Relaxed structures: PtPdSi2

Shear strain was applied to PtPdSi2 between [010] and [001]. The strain is the decrease of the right angle between them, in hundredths of a radian. Indices refer to the conventional cell of the ordered crystal (P21/m). Only the atoms relaxed in the strained cells.

PtPdSi2 (P21/m), +0.75% shear strain between [010] and [001], relaxed in PBE (VASP):
{"group": "P-1", "cell": {"a": 3.576, "b": 5.621, "c": 6.059, "alpha": 89.84, "beta": 89.57, "gamma": 90.0}, "sites": [["Pd", "2i", 0.2485, 0.4999, 0.6901], ["Pt", "2i", 0.2508, 0.9997, 0.8049], ["Si", "2i", 0.2483, 0.8232, 0.4197], ["Si", "2i", 0.2525, 0.3192, 0.0786]]}

PtPdSi2 (P21/m), +1.5% shear strain between [010] and [001], relaxed in PBE (VASP):
{"group": "P-1", "cell": {"a": 3.576, "b": 5.621, "c": 6.059, "alpha": 89.84, "beta": 89.14, "gamma": 90.0}, "sites": [["Pd", "2i", 0.2471, 0.4999, 0.6901], ["Pt", "2i", 0.2515, 0.9997, 0.8049], ["Si", "2i", 0.2465, 0.8231, 0.4197], ["Si", "2i", 0.255, 0.3192, 0.0786]]}

PtPdSi2 (P21/m), +2.25% shear strain between [010] and [001], relaxed in PBE (VASP):
{"group": "P-1", "cell": {"a": 3.576, "b": 5.621, "c": 6.059, "alpha": 89.84, "beta": 88.71, "gamma": 90.0}, "sites": [["Pd", "2i", 0.2457, 0.5, 0.6901], ["Pt", "2i", 0.2521, 0.9997, 0.8048], ["Si", "2i", 0.2449, 0.8231, 0.4198], ["Si", "2i", 0.2574, 0.3192, 0.0786]]}
